Relaxed structures: ZnS

In ZnS, one Zn atom in 16 (site 1 of 2) was replaced by Ga or Cd. All runs used one cell of 32 atoms, in which the atoms and the lattice relaxed.

Cd substituting for Zn (site 1 of 2) in ZnS (P63mc), 1 in 16, relaxed in PBEsol (VASP):
{"group": "P3m1", "cell": {"a": 7.615, "c": 12.464}, "sites": [["Cd", "1a", 0, 0, 0.7525], ["S", "1a", 0, 0, 0.9516], ["S", "1b", "1/3", "2/3", 0.4345], ["S", "1c", "2/3", "1/3", 0.1866], ["S", "1c", "2/3", "1/3", 0.688], ["S", "3d", 0.0003, 0.5002, 0.9375], ["S", "3d", 0.1671, 0.3342, 0.189], ["S", "3d", 0.1751, 0.3502, 0.6821], ["S", "3d", 0.3341, 0.1671, 0.4372], ["Zn", "1b", "1/3", "2/3", 0.2496], ["Zn", "1c", "2/3", "1/3", 0.5009], ["Zn", "1c", "2/3", "1/3", 0.9998], ["Zn", "3d", 0.1676, 0.3351, 0.4966], ["Zn", "3d", 0.1687, 0.3373, 0.0029], ["Zn", "3d", 0.3342, 0.1671, 0.25], ["Zn", "3d", 0.5, 0.0001, 0.7501]]}
